TaVO6 (Fm-3m)

TaVO6 was derived from TaWO6 (Fm-3m) by replacing W by V.

How was it computed?
The geometry is from r2SCAN (our DFT code, 500 eV cutoff) under symmetry constraints. Values from the hybrid HSE06 (our DFT code) and PBEsol (our DFT code) follow a separate relaxation.

Computing times, on virtual CPUs of a shared AMD EPYC server
Method | k-points | One run
r2SCAN (our DFT code) | 9×9×9 | 44 s on 1 CPU
r2SCAN (VASP) | 9×9×9 | not given
PBEsol (our DFT code) | 9×9×9 | 24 s on 1 CPU
r2SCAN-L (VASP) | 9×9×9 | not given
r2SCAN (our DFT code, second run) | 9×9×9 | 25 s on 1 CPU
HSE06 (our DFT code) | 7×7×7 | 38 s on 6 CPUs
One run is the wall time to compute the 8-atom cell from scratch, at fixed geometry with those k-points, plus any analysis of its bands, orbitals and charges, which differs between methods.

r2SCAN tends to overstate a metal's moments. HSE06 tends to make a metal's bands too wide and its moments too large, so a GGA is often nearer to measurement. The density of states is a broadened average over interpolated bands, and can be 20% or more from the value at the Fermi level itself. The spins were started parallel, and another order may lie lower. A review of the runs doubts the spin moment per atom and density of states from PBEsol (FLEUR), as a missing or small moment may come from starting with too little spin, or none.

What does the calculation predict?
Property | r2SCAN | HSE06 | PBEsol
Formation energy (eV/atom) | −2.068 | −1.819 | −1.964
Spin moment per atom (μB) | 0.25 | 0.25 | 0.23
Volume per atom (Å³) | 13.69 | 13.54 | 13.65
Bulk modulus (GPa) | n/a | 207 | 191
Density of states at E_F (states/eV per atom) | 0.35 | 0.24 | 0.55
Shear modulus (GPa) | n/a | 85 | 80

It has no band gap in r2SCAN, and the states at the Fermi level are mainly O p. It has none in HSE06 either. In VASP, r2SCAN converged to another spin state. The machine-learned potential CHGNet 0.3.0 disagrees on the shear modulus, giving 35 GPa. All-electron PBEsol in the program FLEUR disagrees on the spin moment per atom, giving 0.00 μB.

What is known of its stability?
At 0 K, PBEsol finds it unstable, with imaginary vibration at the zone centre (down to 257i cm⁻¹).

Where are the atoms?
The crystal is cubic (Fm-3m). Its primitive cell in POSCAR format:
TaVO6
1.0
0 3.7976 3.7976
3.7976 0 3.7976
3.7976 3.7976 0
O Ta V
6 1 1
Direct
0.7417 0.2583 0.2583
0.2583 0.7417 0.7417
0.2583 0.7417 0.2583
0.7417 0.2583 0.7417
0.2583 0.2583 0.7417
0.7417 0.7417 0.2583
0 0 0
0.5 0.5 0.5